Relaxed structures: LaPd2F8

In LaPd2F8, one Pd atom in 6 was replaced by Ni, Rh or Ag. All runs used one cell of 33 atoms, in which the atoms and the lattice relaxed.

LaPd2F8 (C2/m), relaxed in r2SCAN:
{"group": "C2/m", "cell": {"a": 7.957, "b": 7.817, "c": 5.763, "beta": 114.22}, "sites": [["F", "4i", 0.1624, 0.5, 0.7058], ["F", "4i", 0.1895, 0, 0.7674], ["F", "8j", 0.0738, 0.252, 0.2592], ["La", "2a", 0, 0, 0], ["Pd", "4i", 0.0719, 0.5, 0.2521]]}

LaPd2F8 (C2/m), relaxed in PBEsol:
{"group": "C2/m", "cell": {"a": 7.902, "b": 7.768, "c": 5.797, "beta": 113.86}, "sites": [["F", "4i", 0.1626, 0.5, 0.7021], ["F", "4i", 0.192, 0, 0.7757], ["F", "8j", 0.072, 0.2511, 0.256], ["La", "2a", 0, 0, 0], ["Pd", "4i", 0.0698, 0.5, 0.249]]}

LaPd2F8 (C2/m), relaxed in r2SCAN+rVV10:
{"group": "C2/m", "cell": {"a": 7.946, "b": 7.788, "c": 5.672, "beta": 114.43}, "sites": [["F", "4i", 0.1627, 0.5, 0.7105], ["F", "4i", 0.1841, 0, 0.7558], ["F", "8j", 0.0767, 0.2515, 0.2638], ["La", "2a", 0, 0, 0], ["Pd", "4i", 0.0747, 0.5, 0.2551]]}

LaPd2F8 (C2/m), relaxed in HSE06:
{"group": "C2/m", "cell": {"a": 7.932, "b": 7.81, "c": 5.864, "beta": 113.45}, "sites": [["F", "4i", 0.1615, 0.5, 0.7054], ["F", "4i", 0.1947, 0, 0.7777], ["F", "8j", 0.0709, 0.2531, 0.2518], ["La", "2a", 0, 0, 0], ["Pd", "4i", 0.0695, 0.5, 0.2481]]}

Ni substituting for Pd in LaPd2F8 (C2/m), 1 in 6, spin-polarized, relaxed in r2SCAN:
33
Lattice="6.7207 0 3.9129 0 -7.7952 0 5.0379 3.8976 -6.2314" pbc="T T T"
Pd 5.302 0 -4.991
F 5.31 -1.923 -4.929
F 5.31 1.923 -4.929
F 9.491 -3.898 -3.359
F 9.623 0 -3.335
Ni 7.564 -3.898 -2.889
F 7.592 -1.996 -2.867
F 7.592 1.996 -2.867
F 5.492 0 -2.768
F 5.736 -3.898 -2.314
La 11.686 -3.898 -2.312
F 3.631 -5.861 -2.105
F 3.631 -1.934 -2.105
Pd 3.63 0 -2.064
La 7.817 0 -1.671
F 1.678 -3.898 -1.632
F 1.786 0 -1.478
La 3.985 -3.898 -0.775
F 9.999 -3.898 -0.697
F 10.116 0 -0.658
Pd 8.104 -3.898 -0.284
F 8.108 -1.945 -0.237
F 8.108 1.945 -0.237
F 5.994 0 -0.063
F 6.233 -3.898 0.415
F 4.165 -5.86 0.577
F 4.165 -1.935 0.577
Pd 4.15 0 0.556
F 2.169 -3.898 0.974
F 2.281 0 1.274
F 6.479 -5.822 2.571
Pd 6.49 -3.898 2.635
F 6.479 -1.973 2.571

Ni substituting for Pd in LaPd2F8 (C2/m), 1 in 6, spin-polarized, relaxed in PBEsol (doubtful):
33
Lattice="6.6827 0 3.9632 0 -7.7477 0 4.9878 3.8739 -6.2742" pbc="T T T"
F 5.254 -1.926 -4.973
Pd 5.246 0 -5.023
F 5.254 1.926 -4.973
F 9.407 -3.874 -3.405
F 9.551 0 -3.244
Ni 7.514 -3.874 -2.851
F 7.539 -1.984 -2.845
F 5.462 0 -2.751
F 7.539 1.984 -2.845
F 5.692 -3.874 -2.305
La 11.605 -3.874 -2.317
F 3.617 -5.821 -2.092
F 3.617 -1.927 -2.092
Pd 3.623 0 -2.039
F 1.666 -3.874 -1.738
La 7.765 0 -1.642
F 1.778 0 -1.463
La 3.939 -3.874 -0.775
F 9.897 -3.874 -0.743
F 10.042 0 -0.54
Pd 8.018 -3.874 -0.303
F 8.032 -1.935 -0.238
F 8.032 1.935 -0.238
F 5.965 0 -0.053
F 6.169 -3.874 0.386
F 4.136 -5.816 0.581
F 4.136 -1.931 0.581
Pd 4.124 0 0.564
F 2.152 -3.874 0.892
F 2.279 0 1.292
F 6.445 -5.8 2.616
F 6.445 -1.948 2.616
Pd 6.456 -3.874 2.675

Ni substituting for Pd in LaPd2F8 (C2/m), 1 in 6, spin-polarized, relaxed in r2SCAN+rVV10 (doubtful):
33
Lattice="6.6986 0 3.8319 0 -7.7714 0 5.0399 3.8857 -6.1343" pbc="T T T"
Pd 5.315 0 -4.901
F 5.323 -1.919 -4.831
F 5.323 1.919 -4.831
F 9.469 -3.886 -3.293
F 9.591 0 -3.344
Ni 7.541 -3.886 -2.855
F 7.568 -1.988 -2.852
F 7.568 1.988 -2.852
F 5.488 0 -2.695
F 5.702 -3.886 -2.343
La 11.675 -3.886 -2.288
F 3.61 -5.841 -2.097
F 3.61 -1.93 -2.097
Pd 3.609 0 -2.047
La 7.806 0 -1.659
F 1.672 -3.886 -1.588
F 1.751 0 -1.519
La 3.976 -3.886 -0.776
F 10.101 0 -0.68
F 10.011 -3.886 -0.642
Pd 8.106 -3.886 -0.29
F 8.11 -1.937 -0.232
F 8.11 1.937 -0.232
F 6.01 0 -0.019
F 6.22 -3.886 0.354
Pd 4.152 0 0.545
F 4.166 -5.84 0.574
F 4.166 -1.932 0.574
F 2.184 -3.886 1.001
F 2.268 0 1.216
F 6.447 -5.808 2.496
F 6.447 -1.964 2.496
Pd 6.458 -3.886 2.565

Ni substituting for Pd in LaPd2F8 (C2/m), 1 in 6, spin-polarized, relaxed in HSE06:
33
Lattice="6.7665 0 4.0661 0 -7.7797 0 5.0119 3.8899 -6.3717" pbc="T T T"
F 5.253 -1.905 -5.087
Pd 5.245 0 -5.133
F 5.253 1.905 -5.087
F 9.571 -3.89 -3.527
F 9.705 0 -3.321
Ni 7.591 -3.89 -2.993
F 7.63 -1.95 -2.873
F 5.428 0 -2.943
F 7.63 1.95 -2.873
La 11.664 -3.89 -2.332
F 5.799 -3.89 -2.151
F 3.637 -5.85 -2.101
F 3.637 -1.93 -2.101
Pd 3.626 0 -2.093
La 7.818 0 -1.672
F 1.693 -3.89 -1.576
F 1.83 0 -1.391
La 4.012 -3.89 -0.751
F 9.936 -3.89 -0.825
F 10.127 0 -0.691
Pd 8.101 -3.89 -0.18
F 8.091 -1.936 -0.189
F 8.091 1.936 -0.189
F 5.946 0 -0.14
F 4.168 -5.855 0.58
F 4.168 -1.925 0.58
Pd 4.152 0 0.568
F 6.286 -3.89 0.707
F 2.118 -3.89 0.989
F 2.32 0 1.321
F 6.566 -5.786 2.735
F 6.566 -1.994 2.735
Pd 6.573 -3.89 2.808

Rh substituting for Pd in LaPd2F8 (C2/m), 1 in 6, spin-polarized, relaxed in r2SCAN:
33
Lattice="6.7389 0 3.9503 0 -7.8253 0 5.0355 3.9127 -6.267" pbc="T T T"
Pd 5.299 0 -4.992
F 5.308 -1.941 -4.946
F 5.308 1.941 -4.946
F 9.53 -3.913 -3.317
F 9.64 0 -3.222
F 7.578 -1.944 -2.901
F 7.578 1.944 -2.901
Rh 7.587 -3.913 -2.839
F 5.539 0 -2.627
F 5.656 -3.913 -2.472
La 11.735 -3.913 -2.284
F 3.649 -5.891 -2.084
F 3.649 -1.934 -2.084
Pd 3.666 0 -2.023
F 1.658 -3.913 -1.855
La 7.851 0 -1.616
F 1.812 0 -1.444
La 3.93 -3.913 -0.796
F 9.978 -3.913 -0.665
F 10.133 0 -0.515
Pd 8.078 -3.913 -0.332
F 8.095 -1.981 -0.264
F 8.095 1.981 -0.264
F 6.063 0 0.025
F 6.192 -3.913 0.183
F 4.198 -5.887 0.589
F 4.198 -1.938 0.589
Pd 4.201 0 0.579
F 2.159 -3.913 0.847
F 2.317 0 1.347
F 6.495 -5.858 2.606
Pd 6.498 -3.913 2.633
F 6.495 -1.967 2.606

Rh substituting for Pd in LaPd2F8 (C2/m), 1 in 6, spin-polarized, relaxed in PBEsol:
33
Lattice="6.7025 0 4.022 0 -7.7674 0 4.9852 3.8837 -6.3413" pbc="T T T"
Pd 5.235 0 -5.073
F 5.25 -1.938 -5.03
F 5.25 1.938 -5.03
F 7.311 -3.884 -4.905
F 9.452 -3.884 -3.322
F 9.568 0 -3.188
F 7.528 -1.933 -2.897
F 7.528 1.933 -2.897
Rh 7.539 -3.884 -2.835
F 5.491 0 -2.713
F 5.63 -3.884 -2.446
La 11.642 -3.884 -2.296
F 3.633 -5.835 -2.082
F 3.633 -1.933 -2.082
Pd 3.65 0 -2.026
F 1.637 -3.884 -1.918
La 7.791 0 -1.612
F 1.818 0 -1.376
La 3.896 -3.884 -0.79
F 9.902 -3.884 -0.687
F 10.053 0 -0.493
Pd 8.013 -3.884 -0.329
F 8.03 -1.959 -0.265
F 8.03 1.959 -0.265
F 6.01 0 -0.045
F 6.144 -3.884 0.213
F 4.164 -5.83 0.596
F 4.164 -1.938 0.596
Pd 4.168 0 0.591
F 2.133 -3.884 0.804
F 6.459 -5.825 2.669
Pd 6.464 -3.884 2.697
F 6.459 -1.943 2.669

Rh substituting for Pd in LaPd2F8 (C2/m), 1 in 6, spin-polarized, relaxed in r2SCAN+rVV10:
33
Lattice="6.7129 0 3.8642 0 -7.8009 0 5.038 3.9005 -6.1679" pbc="T T T"
La 5.007 -3.9 -6.129
Pd 5.317 0 -4.903
F 5.325 -1.936 -4.847
F 5.325 1.936 -4.847
F 9.512 -3.9 -3.256
F 9.594 0 -3.247
F 7.554 -1.936 -2.884
F 7.554 1.936 -2.884
Rh 7.565 -3.9 -2.813
F 5.531 0 -2.564
F 5.629 -3.9 -2.489
F 3.626 -5.869 -2.083
F 3.626 -1.931 -2.083
Pd 3.642 0 -2.015
F 1.654 -3.9 -1.799
La 7.837 0 -1.602
F 1.775 0 -1.497
La 3.921 -3.9 -0.795
F 9.979 -3.9 -0.619
F 10.113 0 -0.559
Pd 8.076 -3.9 -0.325
F 8.093 -1.972 -0.251
F 8.093 1.972 -0.251
F 6.182 -3.9 0.149
F 6.079 0 0.068
F 4.2 -5.866 0.58
F 4.2 -1.935 0.58
Pd 4.202 0 0.562
F 2.181 -3.9 0.884
F 2.301 0 1.275
F 6.453 -5.842 2.528
F 6.453 -1.958 2.528
Pd 6.456 -3.9 2.56

Rh substituting for Pd in LaPd2F8 (C2/m), 1 in 6, spin-polarized, relaxed in HSE06:
33
Lattice="6.7913 0 4.1373 0 -7.8139 0 4.9694 3.907 -6.3842" pbc="T T T"
F 5.236 -1.934 -5.074
Pd 5.226 0 -5.096
F 5.236 1.934 -5.074
F 7.343 -3.907 -4.888
F 9.507 -3.907 -3.321
F 9.651 0 -3.156
F 7.569 -1.949 -2.882
F 7.569 1.949 -2.882
Rh 7.573 -3.907 -2.846
F 5.508 0 -2.656
F 5.661 -3.907 -2.445
La 11.683 -3.907 -2.228
F 3.66 -5.891 -2.033
F 3.66 -1.922 -2.033
Pd 3.677 0 -1.984
F 1.654 -3.907 -1.833
La 7.844 0 -1.594
F 1.86 0 -1.328
La 3.929 -3.907 -0.757
F 9.93 -3.907 -0.66
F 10.131 0 -0.446
Pd 8.045 -3.907 -0.297
F 8.061 -1.982 -0.248
F 8.061 1.982 -0.248
F 6.023 0 0.014
F 6.178 -3.907 0.239
F 4.198 -5.889 0.637
F 4.198 -1.925 0.637
Pd 4.207 0 0.645
F 2.14 -3.907 0.862
F 6.559 -5.843 2.789
Pd 6.565 -3.907 2.814
F 6.559 -1.971 2.789

Ag substituting for Pd in LaPd2F8 (C2/m), 1 in 6, relaxed in r2SCAN:
33
Lattice="6.6628 0 3.8857 0 -7.8596 0 5.1512 3.9298 -6.4404" pbc="T T T"
F 5.388 -1.943 -5.074
Pd 5.391 0 -5.094
F 5.388 1.943 -5.074
F 9.753 0 -3.305
Ag 7.627 -3.93 -3.073
F 7.652 -1.862 -3.077
F 7.652 1.862 -3.077
F 5.516 0 -2.725
F 5.535 -3.93 -2.329
F 3.62 -5.936 -2.158
F 3.62 -1.923 -2.158
Pd 3.644 0 -2.119
F 1.678 -3.93 -1.816
F 1.76 0 -1.687
La 7.887 0 -1.732
F 9.897 -3.93 -1.168
La 3.937 -3.93 -0.812
F 10.17 0 -0.567
Pd 8.089 -3.93 -0.4
F 8.097 -1.986 -0.366
F 8.097 1.986 -0.366
F 6.078 0 -0.063
F 6.265 -3.93 0.398
Pd 4.212 0 0.397
F 4.221 -5.937 0.467
F 4.221 -1.923 0.467
F 2.113 -3.93 0.861
F 2.327 0 0.931
F 4.625 0 2.459
F 6.48 -5.855 2.594
F 6.48 -2.004 2.594
Pd 6.475 -3.93 2.659
La 6.643 0 3.865

Ag substituting for Pd in LaPd2F8 (C2/m), 1 in 6, relaxed in PBEsol:
33
Lattice="6.6378 0 3.941 0 -7.8067 0 5.094 3.9034 -6.4671" pbc="T T T"
F 5.324 -1.938 -5.11
Pd 5.325 0 -5.128
F 5.324 1.938 -5.11
F 9.678 0 -3.256
Ag 7.589 -3.903 -3.041
F 7.602 -1.847 -3.044
F 7.602 1.847 -3.044
F 5.477 0 -2.752
F 5.524 -3.903 -2.275
F 3.599 -5.886 -2.153
F 3.599 -1.921 -2.153
Pd 3.623 0 -2.113
F 1.663 -3.903 -1.844
F 1.747 0 -1.652
La 7.83 0 -1.707
F 9.833 -3.903 -1.158
La 3.898 -3.903 -0.807
F 10.1 0 -0.521
Pd 8.037 -3.903 -0.377
F 8.047 -1.965 -0.346
F 8.047 1.965 -0.346
F 6.038 0 -0.077
F 6.239 -3.903 0.445
Pd 4.179 0 0.409
F 4.189 -5.885 0.472
F 4.189 -1.922 0.472
F 2.096 -3.903 0.834
F 2.305 0 0.968
F 4.589 0 2.486
F 6.448 -5.825 2.647
F 6.448 -1.982 2.647
Pd 6.448 -3.903 2.71
La 6.616 0 3.912

Ag substituting for Pd in LaPd2F8 (C2/m), 1 in 6, relaxed in r2SCAN+rVV10:
33
Lattice="6.644 0 3.8044 0 -7.8345 0 5.154 3.9173 -6.3355" pbc="T T T"
F 5.405 -1.937 -4.973
Pd 5.408 0 -5.003
F 5.405 1.937 -4.973
F 9.718 0 -3.315
F 7.623 -1.858 -3.055
F 7.623 1.858 -3.055
Ag 7.589 -3.917 -3.03
F 5.513 0 -2.668
F 5.464 -3.917 -2.407
F 3.604 -5.915 -2.143
F 3.604 -1.919 -2.143
Pd 3.631 0 -2.096
F 1.675 -3.917 -1.777
F 1.741 0 -1.701
La 7.878 0 -1.714
F 9.923 -3.917 -1.092
La 3.939 -3.917 -0.811
F 10.157 0 -0.597
Pd 8.097 -3.917 -0.399
F 8.103 -1.976 -0.355
F 8.103 1.976 -0.355
F 6.088 0 -0.028
F 6.246 -3.917 0.328
Pd 4.216 0 0.399
F 4.226 -5.915 0.475
F 4.226 -1.92 0.475
F 2.132 -3.917 0.88
F 2.327 0 0.907
F 6.454 -5.84 2.514
F 6.454 -1.994 2.514
F 4.61 0 2.459
Pd 6.445 -3.917 2.585
La 6.632 0 3.797

Ag substituting for Pd in LaPd2F8 (C2/m), 1 in 6, relaxed in HSE06:
33
Lattice="6.7833 0 4.0233 0 -7.8604 0 5.1624 3.9302 -6.5279" pbc="T T T"
F 5.366 -1.938 -5.176
Pd 5.365 0 -5.179
F 5.366 1.938 -5.176
F 9.927 0 -3.337
Ag 7.67 -3.93 -3.099
F 7.738 -1.76 -3.095
F 7.738 1.76 -3.095
F 5.496 0 -2.678
F 3.637 -5.949 -2.104
F 3.637 -1.911 -2.104
Pd 3.664 0 -2.077
F 5.629 -3.93 -2.017
F 1.7 -3.93 -1.742
La 7.98 0 -1.739
F 1.797 0 -1.635
F 9.938 -3.93 -1.32
La 3.908 -3.93 -0.741
F 10.288 0 -0.553
Pd 8.185 -3.93 -0.355
F 8.19 -1.998 -0.339
F 8.19 1.998 -0.339
F 6.114 0 -0.053
Pd 4.282 0 0.407
F 4.295 -5.963 0.478
F 4.295 -1.898 0.478
F 6.465 -3.93 0.68
F 2.062 -3.93 0.894
F 2.416 0 0.907
F 4.796 0 2.314
F 6.622 -5.839 2.746
F 6.622 -2.022 2.746
Pd 6.622 -3.93 2.791
La 6.754 0 3.993
